Trigonal HfZr from first principles

The starting structure is that of Zr (Fm-3m), with half of the Zr replaced by Hf in one ordered arrangement.

The geometry is from PBE (Quantum ESPRESSO, 40 Ry cutoff) under symmetry constraints. Values from the machine-learned potential SevenNet-l3i5 and SCAN (GPAW) follow a separate relaxation.

Computing times, on virtual CPUs of a shared server
Method | k-points | One run
PBE (Quantum ESPRESSO) | 13×13×13 | 68 s on 1 CPU
SCAN (GPAW) | 13×13×13 | not given
SevenNet-l3i5 | n/a | under 1 s on 1 CPU
One run is the wall time to compute the 2-atom cell from scratch, at fixed geometry with those k-points, plus any analysis of its bands, orbitals and charges, which differs between methods.

The density of states is a broadened average over interpolated bands, and can be 20% or more from the value at the Fermi level itself. The Fermi velocity is from interpolated bands, which at times puts it 10 to 20% too low.

The crystal is trigonal (R-3m). Its primitive cell in fractional coordinates:
a, b, c = 3.187, 3.187, 5.523 Å; α, β, γ = 106.77°, 90°, 60°
Zr 0 0 0
Hf 0.5 0 0.5

Property | Method and value
Formation energy (eV/atom) | PBE gives 0.059, SevenNet-l3i5 gives 0.018, SCAN gives 0.067
Volume per atom (Å³) | PBE gives 22.91, SevenNet-l3i5 gives 22.97, SCAN gives 22.42
Bulk modulus (GPa) | PBE gives 96, SevenNet-l3i5 gives 102
Density of states at E_F (states/eV per atom) | PBE gives 1.53, SCAN gives 1.41
Shear modulus (GPa) | PBE gives 39, SevenNet-l3i5 gives 23
Debye temperature from elasticity (K) | PBE gives 234, SevenNet-l3i5 gives 183
Highest phonon at Γ (cm⁻¹) | PBE gives 116, SevenNet-l3i5 gives 89
Mean Fermi velocity (10⁵ m/s) | PBE gives 4.4, SCAN gives 4.7

It has no band gap in PBE, and the states at the Fermi level are mainly Zr d and Hf d.

At 0 K, PBE finds no imaginary vibration at the zone centre. In PBE another structure, of space group P-6m2, lies 60 meV/atom lower.